Relaxed structures: FeCoPBr

In FeCoPBr, every Br atom was replaced by Cl or I. Each began in the structure of FeCoPBr, and the atoms and the lattice relaxed within its symmetry.

FeCoPBr (Pmm2), relaxed in r2SCAN+rVV10 (VASP):
{"group": "Pmm2", "cell": {"a": 3.594, "b": 3.666, "c": 5.224}, "sites": [["Br", "1b", 0, 0.5, 0.7343], ["Co", "1d", 0.5, 0.5, 0.024], ["Fe", "1a", 0, 0, 0.0068], ["P", "1c", 0.5, 0, 0.2349]]}

FeCoPBr (Pmm2), relaxed in LDA (SIESTA):
{"group": "Pmm2", "cell": {"a": 3.54, "b": 3.61, "c": 4.974}, "sites": [["Br", "1b", 0, 0.5, 0.723], ["Co", "1d", 0.5, 0.5, 0.0197], ["Fe", "1a", 0, 0, 0.0056], ["P", "1c", 0.5, 0, 0.2518]]}

FeCoPCl (Pmm2), relaxed in rev-vdW-DF2 (VASP):
{"group": "Pmm2", "cell": {"a": 3.554, "b": 3.613, "c": 5.003}, "sites": [["Cl", "1b", 0, 0.5, 0.7437], ["Co", "1d", 0.5, 0.5, 0.0117], ["Fe", "1a", 0, 0, 0.9948], ["P", "1c", 0.5, 0, 0.2498]]}

FeCoPCl (Pmm2), relaxed in LDA (SIESTA):
{"group": "Pmm2", "cell": {"a": 3.499, "b": 3.547, "c": 4.759}, "sites": [["Cl", "1b", 0, 0.5, 0.7375], ["Co", "1d", 0.5, 0.5, 0.0067], ["Fe", "1a", 0, 0, 0.9943], ["P", "1c", 0.5, 0, 0.2616]]}

FeCoPI (Pmm2), relaxed in rev-vdW-DF2 (VASP):
{"group": "Pmm2", "cell": {"a": 3.702, "b": 3.744, "c": 5.337}, "sites": [["Co", "1d", 0.5, 0.5, 0.0272], ["Fe", "1a", 0, 0, 0.0207], ["I", "1b", 0, 0.5, 0.7181], ["P", "1c", 0.5, 0, 0.2341]]}

FeCoPI (Pmm2), relaxed in LDA (SIESTA):
{"group": "Pmm2", "cell": {"a": 3.631, "b": 3.671, "c": 5.173}, "sites": [["Co", "1d", 0.5, 0.5, 0.0277], ["Fe", "1a", 0, 0, 0.021], ["I", "1b", 0, 0.5, 0.7092], ["P", "1c", 0.5, 0, 0.242]]}

FeCoPCl (Pmm2), held on the lattice of FeCoPBr, relaxed in r2SCAN+rVV10 (VASP):
{"group": "Pmm2", "cell": {"a": 3.595, "b": 3.665, "c": 5.224}, "sites": [["Cl", "1b", 0, 0.5, 0.7591], ["Co", "1d", 0.5, 0.5, 0.0141], ["Fe", "1a", 0, 0, 0.9974], ["P", "1c", 0.5, 0, 0.2295]]}

FeCoPCl (Pmm2), held on the lattice of FeCoPBr, relaxed in rev-vdW-DF2 (VASP):
{"group": "Pmm2", "cell": {"a": 3.604, "b": 3.679, "c": 5.191}, "sites": [["Cl", "1b", 0, 0.5, 0.7556], ["Co", "1d", 0.5, 0.5, 0.0126], ["Fe", "1a", 0, 0, 0.9957], ["P", "1c", 0.5, 0, 0.2361]]}

FeCoPCl (Pmm2), held on the lattice of FeCoPBr, relaxed in LDA (SIESTA):
{"group": "Pmm2", "cell": {"a": 3.539, "b": 3.609, "c": 4.973}, "sites": [["Cl", "1b", 0, 0.5, 0.7511], ["Co", "1d", 0.5, 0.5, 0.0078], ["Fe", "1a", 0, 0, 0.9949], ["P", "1c", 0.5, 0, 0.2463]]}
